Relaxed structures from a DFT study of As on Si's site in Si2ON2 (Cmc21)

They can include metastable forms and reference structures, such as a clean host or a free molecule. Learned potentials proposed many of the starting structures, and made any amorphous part.

A periodic cell (AsN32O16Si31, charge +1), relaxed in r2SCAN:
80
Lattice="8.8846 -5.5009 0 -8.8846 -5.5009 0 0 -5.5009 -9.712" pbc="T T T"
Si -1.571 -10.178 -9.709
Si 7.255 -10.17 -9.71
Si -2.851 -7.431 -9.71
O -4.453 -12.569 -9.474
O 4.46 -12.59 -9.464
O 0.001 -9.847 -9.463
O -0.048 -15.232 -9.405
N -2.533 -14.431 -8.954
N -6.972 -11.733 -8.953
N -1.946 -11.685 -8.952
N 1.947 -11.683 -8.962
N 6.957 -11.685 -8.958
N -2.493 -8.936 -8.952
N 2.498 -8.94 -8.961
N 2.548 -14.411 -8.947
Si -1.569 -11.834 -7.28
Si 1.57 -11.831 -7.287
Si -2.853 -9.085 -7.278
Si 2.869 -9.088 -7.285
Si 6.005 -9.075 -7.272
Si -1.586 -6.326 -7.274
Si -5.991 -9.081 -7.243
Si 1.554 -6.344 -7.247
O 0.004 -12.173 -7.046
O -4.429 -9.425 -7.035
O 4.435 -9.41 -7.03
O -0.012 -6.661 -7.032
N -2.501 -13.068 -6.525
N 2.511 -13.066 -6.535
N -6.951 -10.319 -6.542
N -1.927 -10.321 -6.525
N 1.934 -10.32 -6.536
N 6.936 -10.316 -6.528
N -2.508 -7.569 -6.529
N 2.505 -7.57 -6.537
Si -1.568 -10.172 -4.851
Si 1.567 -10.169 -4.866
Si -6.002 -7.421 -4.86
Si -2.866 -7.422 -4.853
Si 2.88 -7.414 -4.864
Si 6.019 -7.421 -4.852
Si -1.578 -4.671 -4.854
Si 1.562 -4.669 -4.858
O 0.004 -9.843 -4.593
O -4.438 -7.093 -4.6
O 4.446 -7.091 -4.601
O -0.004 -4.34 -4.613
N -1.937 -11.684 -4.097
N 1.942 -11.685 -4.113
N -6.385 -8.934 -4.114
N -2.497 -8.933 -4.1
N 2.506 -8.932 -4.119
N 6.384 -8.932 -4.098
N -1.942 -6.182 -4.101
N 1.942 -6.183 -4.111
Si 2.905 -9.05 -2.465
Si -7.327 -6.375 -2.463
Si -2.871 -9.074 -2.432
Si -1.575 -6.332 -2.429
Si 1.559 -6.33 -2.441
Si 7.303 -6.328 -2.427
Si -2.856 -3.583 -2.426
Si 2.876 -3.598 -2.444
O -0.004 -12.137 -2.153
O -4.441 -9.411 -2.179
O 4.449 -9.409 -2.169
O -0.003 -6.671 -2.182
N -1.944 -10.316 -1.67
N 1.951 -10.325 -1.731
N -6.391 -7.582 -1.686
N -2.504 -7.568 -1.671
N 2.493 -7.575 -1.676
N 6.391 -7.573 -1.67
N -1.939 -4.823 -1.669
N 1.944 -4.827 -1.681
Si -2.875 -7.412 0
Si 2.895 -7.377 -0.021
As -7.304 -4.667 -0.012
Si 1.564 -4.675 -0.009
Si 2.887 -1.96 -0.024

A periodic cell (AsN32O16Si31, charge -1), relaxed in r2SCAN:
80
Lattice="8.8846 -5.5009 0 -8.8846 -5.5009 0 0 -5.5009 -9.712" pbc="T T T"
Si -2.984 -12.858 -9.688
Si -1.551 -10.164 -9.69
Si -2.862 -7.42 -9.704
O 4.428 -12.67 -9.604
O -4.546 -12.454 -9.505
Si 7.213 -10.1 -9.516
O 0.036 -9.893 -9.474
N 2.501 -14.482 -9
N 1.964 -11.735 -9.016
N 2.526 -8.955 -9.02
N 1.763 -6.231 -9.047
N -1.986 -11.66 -8.935
N 6.789 -11.653 -8.886
N -2.451 -8.912 -8.929
N 6.144 -8.878 -8.928
O -0.307 -15.284 -8.705
Si -6.015 -9.143 -7.352
Si 1.48 -6.327 -7.362
Si 1.588 -11.875 -7.343
Si -1.564 -11.814 -7.274
Si -2.859 -9.072 -7.264
Si 2.827 -9.073 -7.333
Si -1.636 -6.286 -7.251
Si 5.939 -9.025 -7.228
O 0.007 -12.165 -7.084
O -4.43 -9.441 -7.075
O -0.074 -6.638 -6.985
O 4.379 -9.338 -6.937
N 2.52 -13.122 -6.599
N -6.929 -10.367 -6.574
N 1.933 -10.352 -6.607
N 2.431 -7.568 -6.6
N -2.482 -13.03 -6.493
N -1.918 -10.301 -6.497
N 6.826 -10.3 -6.476
N -2.519 -7.568 -6.491
Si 1.621 -10.222 -4.92
Si -6.005 -7.509 -4.93
Si 2.887 -7.454 -4.939
Si 1.585 -4.741 -4.909
Si -1.576 -4.645 -4.85
Si -1.522 -10.131 -4.828
Si -2.864 -7.411 -4.822
Si 6.053 -7.355 -4.817
O 4.455 -7.074 -4.662
O 0.018 -4.399 -4.66
O 0.063 -9.839 -4.623
O -4.451 -7.162 -4.6
N 1.919 -11.782 -4.242
N -6.349 -9.021 -4.159
N 2.605 -8.993 -4.21
N 6.514 -8.841 -4.076
N 1.93 -6.255 -4.149
N -1.996 -6.131 -4.07
N -1.931 -11.608 -4.026
N -2.411 -8.887 -4.041
Si 3.009 -9.138 -2.532
Si -7.16 -6.366 -2.537
Si 1.556 -6.414 -2.479
Si 2.906 -3.671 -2.479
Si -2.825 -9.06 -2.371
Si -1.598 -6.306 -2.408
Si 7.424 -6.225 -2.355
Si -2.717 -3.479 -2.413
O 0.125 -11.99 -2.207
O -4.395 -9.476 -2.225
O 4.594 -9.151 -2.238
O -0.029 -6.68 -2.22
N 2.429 -10.53 -1.853
N -6.403 -7.691 -1.742
N 2.433 -7.685 -1.739
N 1.975 -4.911 -1.722
N -1.901 -4.786 -1.654
N -2.554 -7.518 -1.639
N 6.574 -7.515 -1.613
N -1.856 -10.235 -1.546
As 1.247 -10.069 -0.208
Si 2.852 -7.503 -0.077
Si 2.792 -1.899 -0.071
Si 1.609 -4.718 -0.049

A periodic cell (AsN32O16Si31, charge -2, atomic moments summing to 0.6 μB), relaxed in r2SCAN:
80
Lattice="8.8846 -5.5009 0 -8.8846 -5.5009 0 0 -5.5009 -9.712" pbc="T T T"
Si -2.899 -12.96 -9.701
Si -1.622 -10.186 -9.703
O 4.441 -12.458 -9.616
Si 7.473 -10.261 -9.562
O -4.481 -12.603 -9.477
O -0.036 -9.865 -9.491
N -2.481 -14.451 -8.966
N 6.906 -11.785 -8.972
N -7.078 -11.671 -9.025
N -1.969 -11.702 -8.953
N 1.937 -11.678 -8.992
N -2.577 -8.966 -8.968
N -6.142 -8.911 -8.954
N 2.445 -8.899 -9.004
O 8.466 -10.249 -8.142
Si -1.382 -6.16 -7.354
Si -1.562 -11.828 -7.287
Si 1.595 -11.827 -7.314
Si -5.927 -9.063 -7.312
Si 6.013 -9.082 -7.284
Si -2.817 -9.018 -7.257
Si 2.847 -9.029 -7.339
Si 1.532 -6.271 -7.322
O 0.017 -12.149 -7.064
O 4.416 -9.337 -7.124
O -4.371 -9.353 -6.89
O 0.06 -6.771 -6.817
N 2.525 -13.052 -6.553
N 1.948 -10.295 -6.578
N 2.534 -7.514 -6.59
N -2.474 -13.068 -6.519
N -6.866 -10.304 -6.546
N -1.903 -10.311 -6.536
N -2.383 -7.529 -6.544
N 6.736 -10.368 -6.426
Si -1.546 -10.165 -4.858
Si 1.608 -10.17 -4.897
Si -5.969 -7.434 -4.898
Si -2.805 -7.412 -4.897
Si 2.88 -7.4 -4.911
Si 1.582 -4.665 -4.901
Si 6.032 -7.41 -4.85
Si -1.603 -4.678 -4.848
O -0.005 -4.356 -4.689
O 0.036 -9.875 -4.616
O -4.397 -7.129 -4.639
O 4.454 -7.083 -4.63
N 1.985 -11.694 -4.177
N 2.527 -8.916 -4.159
N -1.953 -11.66 -4.09
N -6.383 -8.931 -4.122
N -2.44 -8.918 -4.088
N 6.416 -8.908 -4.082
N -1.942 -6.174 -4.065
N 1.949 -6.175 -4.122
Si 2.862 -9.081 -2.464
Si -7.299 -6.35 -2.513
Si 1.572 -6.332 -2.45
Si 2.892 -3.583 -2.453
Si -2.822 -9.103 -2.407
Si -1.59 -6.335 -2.409
Si 7.33 -6.319 -2.41
Si -2.864 -3.567 -2.43
O 0.018 -12.227 -2.298
O -4.419 -9.422 -2.22
O 4.443 -9.372 -2.22
O -0.006 -6.632 -2.179
N 1.949 -10.354 -1.823
N -6.373 -7.57 -1.721
N -2.504 -7.576 -1.658
N 2.463 -7.586 -1.695
N 6.413 -7.582 -1.679
N -1.976 -4.828 -1.664
N 1.943 -4.815 -1.7
N -1.891 -10.322 -1.629
As 1.061 -10.082 -0.147
Si 2.894 -7.435 -0.016
Si 1.548 -4.668 -0.027
Si -2.905 -1.938 -0.017
Si 2.81 -1.866 -0.038

A periodic cell (AsN32O16Si31, atomic moments summing to 0.7 μB), relaxed in r2SCAN:
80
Lattice="8.8846 -5.5009 0 -8.8846 -5.5009 0 0 -5.5009 -9.712" pbc="T T T"
Si -2.947 -12.87 -9.704
Si -1.55 -10.166 -9.701
Si -2.86 -7.42 -9.708
Si 7.214 -10.11 -9.602
O 4.436 -12.633 -9.532
O -4.513 -12.481 -9.508
O 0.033 -9.874 -9.47
O -0.227 -15.194 -8.955
N 2.534 -14.475 -8.991
N -7.052 -11.735 -9.008
N 1.952 -11.725 -8.997
N 2.528 -8.955 -9.001
N -2.696 -14.399 -8.946
N -1.972 -11.666 -8.946
N 6.868 -11.657 -8.926
N -2.46 -8.916 -8.943
Si 1.578 -11.866 -7.323
Si -1.566 -11.819 -7.281
Si -5.997 -9.125 -7.316
Si -2.851 -9.075 -7.274
Si 2.846 -9.088 -7.315
Si -1.615 -6.299 -7.266
Si 1.518 -6.341 -7.316
Si 5.957 -9.039 -7.248
O 0.003 -12.177 -7.067
O -4.422 -9.44 -7.06
O 4.4 -9.38 -6.96
O -0.046 -6.641 -7.014
N 2.521 -13.108 -6.581
N -6.933 -10.351 -6.565
N 1.929 -10.346 -6.583
N 2.462 -7.575 -6.578
N -2.502 -13.037 -6.511
N -1.91 -10.302 -6.514
N 6.887 -10.294 -6.513
N -2.517 -7.561 -6.514
Si 1.602 -10.208 -4.9
Si -5.999 -7.481 -4.909
Si 2.885 -7.441 -4.913
Si 1.581 -4.715 -4.891
Si -1.57 -4.646 -4.859
Si -1.534 -10.142 -4.842
Si -2.862 -7.409 -4.84
Si 6.036 -7.373 -4.834
O 0.047 -9.842 -4.603
O -4.445 -7.129 -4.604
O 4.447 -7.075 -4.633
O 0.017 -4.366 -4.639
N 1.925 -11.756 -4.197
N 2.575 -8.975 -4.182
N -1.938 -11.63 -4.058
N -6.35 -8.994 -4.145
N -2.437 -8.897 -4.071
N 6.456 -8.874 -4.091
N 1.931 -6.233 -4.138
N -1.97 -6.143 -4.09
Si 2.967 -9.102 -2.514
Si -7.248 -6.394 -2.519
Si 1.561 -6.384 -2.466
Si 2.904 -3.649 -2.469
Si -2.835 -9.056 -2.403
Si -1.582 -6.311 -2.423
Si 7.363 -6.264 -2.388
Si -2.775 -3.525 -2.424
O 0.057 -12.077 -2.18
O -4.402 -9.451 -2.211
O 4.537 -9.307 -2.204
O -0.015 -6.682 -2.205
N 2.205 -10.451 -1.82
N -6.393 -7.654 -1.724
N 2.462 -7.647 -1.715
N -2.533 -7.529 -1.658
N 1.973 -4.883 -1.708
N -1.897 -4.792 -1.666
N -1.876 -10.255 -1.603
N 6.471 -7.53 -1.648
As 1.37 -10.128 -0.12
Si 2.869 -7.462 -0.052
Si 2.833 -1.928 -0.053
Si 1.599 -4.707 -0.035

A periodic cell (AsN32O16Si31, charge -5), relaxed in r2SCAN:
80
Lattice="8.8846 -5.5009 0 -8.8846 -5.5009 0 0 -5.5009 -9.712" pbc="T T T"
Si 3.065 -12.914 -9.709
O 4.582 -12.265 -9.688
Si -1.587 -10.234 -9.693
Si 1.624 -10.196 -9.704
Si 7.392 -10.123 -9.662
Si 2.819 -7.376 -9.705
O -4.479 -12.456 -9.595
O 0.011 -9.928 -9.467
N 6.035 -9.031 -9.128
N -1.942 -11.772 -8.974
N 2.037 -11.696 -8.974
N -2.525 -8.981 -8.962
N 2.595 -8.992 -9.002
N -1.834 -6.267 -9.005
N -5.685 -8.833 -8.929
N 1.839 -6.361 -8.947
O 7.841 -9.811 -7.88
Si 6.182 -9.208 -7.381
Si 1.577 -6.272 -7.362
Si -1.493 -11.906 -7.317
Si 1.689 -11.838 -7.309
Si -5.818 -9.075 -7.332
Si -2.787 -9.082 -7.252
Si 2.94 -9.023 -7.311
Si -1.47 -6.091 -7.33
O 0.1 -12.128 -7.096
O 4.502 -9.186 -7.031
O 0.035 -6.511 -6.837
O -4.301 -9.43 -6.748
N -1.864 -10.391 -6.568
N -6.819 -10.288 -6.562
N -2.333 -7.601 -6.556
N -2.322 -13.182 -6.54
N 2.566 -13.069 -6.52
N 2.047 -10.319 -6.541
N 2.449 -7.563 -6.523
N 6.431 -10.57 -6.276
Si -1.531 -10.236 -4.886
Si 1.649 -10.166 -4.865
Si -2.802 -7.461 -4.92
Si 6.061 -7.507 -4.911
Si -5.99 -7.424 -4.857
Si 2.885 -7.406 -4.898
Si 1.556 -4.664 -4.943
Si -1.669 -4.771 -4.837
O -0.059 -4.404 -4.768
O 0.048 -9.904 -4.672
O 4.488 -7.115 -4.71
O -4.393 -7.187 -4.616
N -1.926 -11.75 -4.149
N 2.016 -11.661 -4.09
N -2.445 -8.988 -4.136
N 6.386 -8.979 -4.057
N -6.485 -8.903 -4.111
N 2.526 -8.892 -4.115
N 1.988 -6.143 -4.117
N -1.911 -6.268 -4.039
Si -2.872 -9.148 -2.46
Si 2.799 -9.068 -2.397
Si -1.547 -6.402 -2.396
Si 7.277 -6.379 -2.446
Si 1.636 -6.308 -2.436
Si -7.359 -6.244 -2.39
Si -2.91 -3.647 -2.406
Si 2.821 -3.52 -2.45
O -0.028 -12.236 -2.29
O -4.485 -9.36 -2.319
O 4.392 -9.484 -2.209
O 0.052 -6.605 -2.208
N 1.666 -10.169 -1.816
N -2.078 -10.436 -1.718
N 6.423 -7.672 -1.685
N -2.505 -7.624 -1.711
N -6.412 -7.527 -1.697
N 2.621 -7.497 -1.708
N -1.97 -4.89 -1.652
N 1.941 -4.786 -1.682
As 0.602 -9.373 -0.166
Si -2.959 -7.488 -0.046
Si -2.818 -1.911 -0.012

A periodic cell (AsN32O16Si31, charge -4, atomic moments summing to 0.6 μB), relaxed in r2SCAN:
80
Lattice="8.8846 -5.5009 0 -8.8846 -5.5009 0 0 -5.5009 -9.712" pbc="T T T"
Si 3.043 -12.9 -9.701
Si -1.595 -10.246 -9.694
Si 1.606 -10.163 -9.703
Si 2.784 -7.325 -9.696
O -4.491 -12.481 -9.563
O 4.578 -12.317 -9.64
Si 7.389 -10.206 -9.632
O -0.005 -9.92 -9.465
N 6.125 -9.029 -9.132
N -1.938 -11.784 -8.972
N 2.04 -11.662 -8.977
N -2.551 -9.011 -8.962
N 2.546 -8.931 -8.996
N -1.818 -6.324 -8.999
N 1.804 -6.25 -8.965
N -5.843 -8.839 -8.934
O 7.914 -9.88 -7.921
Si 6.22 -9.223 -7.381
Si 1.577 -6.258 -7.351
Si -1.488 -11.91 -7.313
Si 1.695 -11.812 -7.308
Si -5.856 -9.059 -7.324
Si -2.803 -9.101 -7.25
Si 2.96 -9.007 -7.321
Si -1.46 -6.154 -7.311
O 0.108 -12.113 -7.104
O 4.527 -9.207 -7.089
O -4.331 -9.42 -6.783
O 0.048 -6.569 -6.825
N -1.885 -10.406 -6.56
N -6.851 -10.268 -6.552
N -2.293 -13.205 -6.538
N 2.572 -13.044 -6.517
N 2.055 -10.292 -6.545
N -2.338 -7.623 -6.548
N 2.496 -7.532 -6.544
N -2.413 -5.077 -6.29
Si -1.536 -10.243 -4.881
Si 1.645 -10.146 -4.878
Si -2.801 -7.476 -4.908
Si 6.072 -7.518 -4.912
Si -5.981 -7.407 -4.855
Si 2.899 -7.385 -4.905
Si 1.555 -4.646 -4.925
Si -1.66 -4.78 -4.833
O 0.044 -9.9 -4.673
O 4.502 -7.116 -4.712
O -0.058 -4.401 -4.741
O -4.386 -7.178 -4.606
N -1.923 -11.758 -4.142
N 2.021 -11.639 -4.095
N -2.453 -9.002 -4.121
N 6.378 -8.995 -4.061
N -6.48 -8.882 -4.102
N 2.52 -8.872 -4.121
N 1.998 -6.129 -4.113
N -1.9 -6.282 -4.04
Si -2.874 -9.155 -2.444
Si 2.816 -9.043 -2.415
Si -1.542 -6.405 -2.396
Si 7.27 -6.389 -2.445
Si -7.365 -6.252 -2.419
Si 1.637 -6.289 -2.434
Si -2.911 -3.659 -2.412
Si 2.822 -3.501 -2.439
O -0.03 -12.224 -2.28
O -4.487 -9.348 -2.285
O 4.387 -9.489 -2.204
O 0.057 -6.625 -2.188
N 1.668 -10.164 -1.828
N -2.067 -10.442 -1.695
N 6.414 -7.681 -1.686
N -2.485 -7.635 -1.697
N -6.415 -7.498 -1.69
N 2.616 -7.488 -1.701
N -1.975 -4.899 -1.653
N 1.929 -4.764 -1.681
As 0.636 -9.379 -0.34
Si -2.963 -7.487 -0.04
Si -2.822 -1.953 -0.011

A periodic cell (AsN32O16Si31, charge -3), relaxed in r2SCAN:
80
Lattice="8.8846 -5.5009 0 -8.8846 -5.5009 0 0 -5.5009 -9.712" pbc="T T T"
Si -2.887 -12.971 -9.703
Si -1.539 -10.231 -9.689
Si -2.845 -7.495 -9.685
Si 2.834 -7.341 -9.686
O -4.434 -12.537 -9.504
Si 7.531 -10.227 -9.49
O 0.039 -9.887 -9.483
O 4.459 -12.717 -9.422
N -2.549 -14.481 -9.025
N 2.334 -14.387 -9.01
N 2.015 -11.649 -8.992
N -2.476 -9.017 -8.955
N 2.577 -8.945 -8.999
N -1.914 -6.307 -8.974
N 1.837 -6.274 -8.959
N -1.903 -11.746 -8.944
O 8.144 -10.075 -7.888
Si -6.08 -9.115 -7.381
Si -1.521 -11.864 -7.275
Si 1.663 -11.796 -7.316
Si 6.175 -9.173 -7.302
Si -2.865 -9.088 -7.278
Si 2.956 -9.021 -7.324
Si 1.539 -6.332 -7.35
Si -1.432 -6.178 -7.299
O -4.472 -9.382 -7.164
O 0.078 -12.034 -7.07
O 4.525 -9.216 -7.102
O 0.035 -6.754 -6.824
N 2.508 -13.082 -6.555
N -2.281 -13.178 -6.486
N -2.004 -10.391 -6.505
N -6.916 -10.334 -6.538
N 2.079 -10.31 -6.547
N -2.408 -7.625 -6.534
N 2.52 -7.552 -6.546
N -2.348 -5.037 -6.293
Si -1.541 -10.208 -4.852
Si 1.65 -10.158 -4.886
Si -2.811 -7.463 -4.885
Si 6.099 -7.473 -4.852
Si -5.994 -7.429 -4.884
Si 2.928 -7.389 -4.916
Si 1.563 -4.67 -4.9
Si -1.641 -4.756 -4.805
O 0.052 -9.879 -4.708
O 4.521 -7.092 -4.695
O -0.038 -4.406 -4.689
O -4.406 -7.181 -4.632
N 2.565 -8.895 -4.15
N -1.901 -11.713 -4.07
N 2.01 -11.66 -4.103
N -2.429 -8.968 -4.072
N -6.423 -8.913 -4.109
N 2.015 -6.151 -4.122
N 6.415 -8.958 -4.033
N -1.923 -6.255 -4.025
Si 2.89 -9.043 -2.47
Si 1.658 -6.277 -2.456
Si -2.786 -9.128 -2.382
Si -1.522 -6.373 -2.389
Si -7.31 -6.276 -2.404
Si 7.334 -6.349 -2.377
Si -2.866 -3.62 -2.387
Si 2.91 -3.515 -2.442
O 0.023 -12.237 -2.215
O 4.437 -9.48 -2.175
O -4.4 -9.385 -2.231
O 0.081 -6.588 -2.206
N 1.776 -10.172 -1.818
N 6.381 -7.61 -1.657
N -6.33 -7.506 -1.695
N 2.665 -7.48 -1.748
N 1.985 -4.765 -1.697
N -1.867 -10.355 -1.61
N -2.431 -7.605 -1.646
N -1.929 -4.863 -1.644
As 0.758 -9.269 -0.472
Si 2.881 -7.434 -0.024
Si 1.633 -4.643 -0.018

A periodic cell (AsN64O32Si63, charge +1), relaxed in r2SCAN:
160
Lattice="-8.8846 0 9.712 8.8846 0 9.712 -8.8846 11.0019 0" pbc="T T T"
N -6.382 7.562 0.75
Si -2.882 1.927 2.436
Si -1.574 4.673 2.424
Si -6.008 7.413 2.427
Si -7.326 10.157 2.472
O -4.439 7.098 2.671
O -8.896 9.849 2.674
N -1.947 0.685 3.179
N 1.937 0.682 3.173
N -2.503 3.436 3.182
N -6.943 6.182 3.175
N -6.379 8.929 3.181
Si -6.013 3.589 4.84
Si -7.314 6.332 4.849
Si -1.576 0.83 4.854
Si 1.567 0.831 4.862
Si -2.87 3.582 4.856
Si -1.572 6.33 4.851
Si -11.755 9.08 4.856
Si -6.007 9.08 4.861
O -0.002 1.157 5.093
O -4.444 3.907 5.103
O -8.884 6.658 5.1
O -4.439 9.411 5.1
N -6.38 2.069 5.594
N -2.503 2.069 5.61
N 2.503 2.067 5.603
N -6.946 4.819 5.603
N -1.943 4.821 5.607
N -6.381 7.568 5.604
N -2.498 7.57 5.606
N -10.828 10.322 5.607
N -6.946 10.319 5.604
Si -5.983 1.955 7.245
Si -2.855 1.923 7.284
Si 2.87 1.92 7.281
Si -7.325 4.679 7.272
Si -1.57 4.676 7.279
Si 1.569 4.667 7.276
Si -11.752 7.425 7.281
Si -6.011 7.422 7.279
Si -2.871 7.419 7.278
Si -10.455 10.173 7.28
Si -7.314 10.17 7.282
Si -1.587 10.173 7.283
O -4.437 1.597 7.537
O 4.443 1.592 7.525
O -8.889 4.339 7.529
O -0.001 4.344 7.525
O -4.442 7.093 7.526
O -8.885 9.843 7.523
N -6.936 0.677 7.987
N -1.938 0.681 8.038
N 1.94 0.68 8.031
N -6.395 3.426 8.037
N -2.496 3.433 8.036
N 2.499 3.431 8.031
N -10.826 6.185 8.035
N -6.941 6.179 8.033
N -1.941 6.184 8.035
N 1.942 6.18 8.029
N -11.385 8.936 8.037
N -6.381 8.931 8.033
N -2.502 8.931 8.036
As -7.299 0.83 9.704
Si -1.567 0.826 9.711
Si 1.573 0.827 9.706
Si 7.252 0.829 9.712
Si -11.767 3.588 9.707
Si -5.994 3.626 9.692
Si -2.852 3.579 9.71
Si 2.865 3.578 9.706
Si -10.461 6.329 9.709
Si -7.32 6.337 9.704
Si -1.57 6.331 9.707
Si 1.566 6.321 9.701
Si -14.876 9.036 9.69
Si -11.747 9.083 9.71
Si -6.012 9.081 9.706
Si -2.873 9.07 9.708
O -13.33 9.424 9.948
O 0.003 1.153 9.957
O -8.927 1.252 10.011
O -4.431 3.911 9.952
O 4.434 3.916 9.953
O -8.889 6.655 9.956
O 0.001 6.667 9.952
O -4.439 9.409 9.957
N -6.338 2.088 10.478
N -2.498 2.068 10.465
N 2.502 2.067 10.459
N 6.357 2.071 10.468
N -10.831 4.818 10.464
N -6.946 4.819 10.46
N -1.934 4.82 10.464
N 1.933 4.817 10.458
N -11.391 7.571 10.461
N -6.384 7.567 10.457
N -2.498 7.568 10.465
N -15.847 10.274 10.474
N -10.827 10.321 10.468
N -6.941 10.318 10.46
N -1.935 10.316 10.461
Si -2.852 1.923 12.141
Si 2.866 1.922 12.132
Si -7.317 4.676 12.137
Si -1.57 4.677 12.139
Si 1.567 4.672 12.132
Si -11.751 7.425 12.137
Si -6.014 7.421 12.13
Si -2.873 7.42 12.138
Si -10.452 10.173 12.14
Si -7.312 10.171 12.131
Si -1.589 10.175 12.145
Si -5.992 1.925 12.186
O -4.429 1.585 12.388
O 4.435 1.596 12.393
O -8.885 4.338 12.376
O -0.001 4.345 12.386
O -4.444 7.092 12.38
O -8.882 9.843 12.383
N -1.93 0.684 12.896
N 1.938 0.681 12.888
N -6.379 3.437 12.891
N -2.5 3.436 12.89
N 2.497 3.434 12.885
N -10.824 6.184 12.889
N -6.944 6.182 12.886
N -1.941 6.186 12.892
N -11.382 8.934 12.893
N -6.381 8.932 12.885
N -2.509 8.934 12.892
Si -1.57 0.83 14.57
Si 1.567 0.829 14.554
Si -6.011 3.584 14.573
Si -2.867 3.583 14.565
Si -7.317 6.329 14.559
Si -1.571 6.332 14.565
Si -11.752 9.08 14.565
Si -6.006 9.073 14.553
O 0.003 1.156 14.825
O -4.44 3.905 14.812
O -8.885 6.658 14.809
O -4.442 9.409 14.815
N -2.497 2.072 15.32
N -6.943 4.821 15.315
N -1.942 4.822 15.32
N -6.387 7.569 15.314
N -2.5 7.571 15.32
N -10.821 10.319 15.323
N -6.943 10.316 15.311
Si -2.875 1.931 16.989
Si -1.576 4.675 16.993
Si -6.01 7.405 16.98
Si -7.326 10.129 16.959
O -4.441 7.099 17.24
O -8.889 9.867 17.264
N -1.944 0.687 17.75
N -2.504 3.435 17.749
N -6.387 8.926 17.74

A periodic cell (AsN64O32Si63, charge -1), relaxed in r2SCAN:
160
Lattice="-8.8846 0 9.712 8.8846 0 9.712 -8.8846 11.0019 0" pbc="T T T"
Si -2.956 3.614 0.047
N -6.393 7.567 0.753
O -0.326 1.202 1.054
Si -6.039 7.437 2.427
Si -7.378 10.184 2.409
Si -2.95 1.944 2.495
Si -1.589 4.679 2.458
Si -10.498 10.198 2.473
O -4.464 7.122 2.709
O -8.936 9.848 2.757
N -2.052 0.679 3.25
N 1.949 0.656 3.197
N -2.52 3.452 3.221
N -6.959 6.185 3.185
N -6.423 8.941 3.179
Si -6.013 3.564 4.843
Si -6.027 9.07 4.85
Si -1.585 0.837 4.881
Si 1.57 0.8 4.859
Si -2.867 3.607 4.893
Si -7.315 6.31 4.865
Si -1.573 6.354 4.882
Si -11.77 9.089 4.893
Si -2.87 9.114 4.912
O -0.001 1.125 5.101
O -4.447 3.923 5.109
O -8.884 6.645 5.133
O -4.456 9.41 5.119
N -6.33 2.035 5.559
N 2.506 2.032 5.625
N -2.428 2.121 5.648
N -6.957 4.789 5.609
N -1.955 4.856 5.648
N -6.372 7.546 5.608
N -2.481 7.601 5.648
N -6.96 10.293 5.624
N -10.861 10.339 5.655
Si -5.921 1.874 7.233
Si 2.883 1.888 7.298
Si -2.774 1.979 7.315
Si -7.322 4.624 7.285
Si 1.587 4.646 7.284
Si -10.476 4.684 7.332
Si -1.55 4.711 7.314
Si -11.757 7.434 7.32
Si -6.016 7.4 7.286
Si -2.853 7.456 7.319
Si -10.477 10.184 7.321
Si -7.333 10.151 7.292
Si -1.526 10.226 7.376
O -4.339 1.787 7.514
O -8.904 4.345 7.547
O 0.014 4.362 7.527
O -4.432 7.131 7.55
O -8.906 9.837 7.549
O 4.458 1.568 7.559
N -6.543 0.495 7.89
N -6.425 3.359 8.028
N 2.492 3.397 8.045
N -6.932 6.142 8.035
N 1.959 6.14 8.046
N -6.425 8.899 8.041
N -1.92 0.697 8.079
N 1.94 0.655 8.052
N -2.405 3.461 8.1
N -10.829 6.2 8.08
N -1.937 6.209 8.075
N -11.412 8.949 8.078
N -2.466 8.957 8.087
As -7.644 0.96 9.579
Si 1.573 0.81 9.725
Si -6.018 3.53 9.698
Si -2.861 3.591 9.745
Si 2.831 3.583 9.722
Si -7.324 6.286 9.708
Si 1.562 6.329 9.712
Si -6.054 9.043 9.711
Si -14.962 9.107 9.696
Si -11.804 9.101 9.748
Si -2.904 9.07 9.748
Si -1.575 0.838 9.757
Si -10.477 6.34 9.754
Si -1.581 6.342 9.752
Si 7.214 0.872 9.919
O -4.445 3.904 9.919
O -4.486 9.361 9.936
O 0.004 1.143 9.995
O 4.371 4.029 9.963
O -8.893 6.631 9.977
O -0.008 6.675 9.967
O -13.379 9.427 9.967
N -15.947 10.307 10.442
N -6.363 2.049 10.486
N -2.489 2.086 10.515
N 2.507 2.057 10.472
N 6.135 2.086 10.507
N -10.867 4.83 10.505
N -6.953 4.779 10.459
N -1.961 4.839 10.518
N 1.872 4.804 10.466
N -6.401 7.529 10.459
N -11.402 7.592 10.506
N -2.516 7.568 10.505
N -10.866 10.338 10.509
N -6.965 10.292 10.468
N -2.063 10.311 10.537
Si -6.022 1.888 12.141
Si -7.321 4.634 12.135
Si 1.538 4.68 12.146
Si -6.023 7.385 12.127
Si -7.33 10.149 12.143
Si -2.874 1.925 12.186
Si 2.826 1.921 12.159
Si -1.596 4.681 12.188
Si -11.774 7.443 12.182
Si -2.883 7.428 12.18
Si -10.471 10.181 12.178
O -4.441 1.587 12.426
O -8.901 4.354 12.4
O -0.027 4.35 12.427
O -4.453 7.066 12.392
O -8.902 9.818 12.389
O 4.375 1.615 12.511
N -1.936 0.69 12.948
N 1.894 0.669 12.878
N -6.393 3.404 12.906
N -2.51 3.434 12.948
N 2.467 3.442 12.887
N -6.947 6.148 12.887
N -10.839 6.199 12.924
N -1.956 6.191 12.941
N -6.385 8.9 12.867
N -2.526 8.932 12.938
N -11.395 8.952 12.946
Si -6.024 9.029 14.542
Si -1.557 0.843 14.626
Si 1.579 0.795 14.569
Si -6.019 3.542 14.574
Si -2.873 3.578 14.624
Si -7.309 6.292 14.561
Si -1.578 6.34 14.611
O -4.453 3.877 14.849
O -8.876 6.648 14.82
O -4.465 9.386 14.835
O 0.018 1.167 14.852
N -7.009 10.233 15.235
N -6.947 4.784 15.321
N -6.359 7.513 15.307
N -2.471 2.083 15.397
N -1.967 4.836 15.371
N -2.488 7.589 15.366
N -10.835 10.354 15.407
Si -7.227 10.141 16.944
Si -6.008 7.375 16.992
Si -2.846 1.926 17.079
O -4.435 7.061 17.248
O -8.826 9.946 17.273
N -6.419 8.846 17.74
N -2.536 3.461 17.806
N -1.887 0.732 17.889
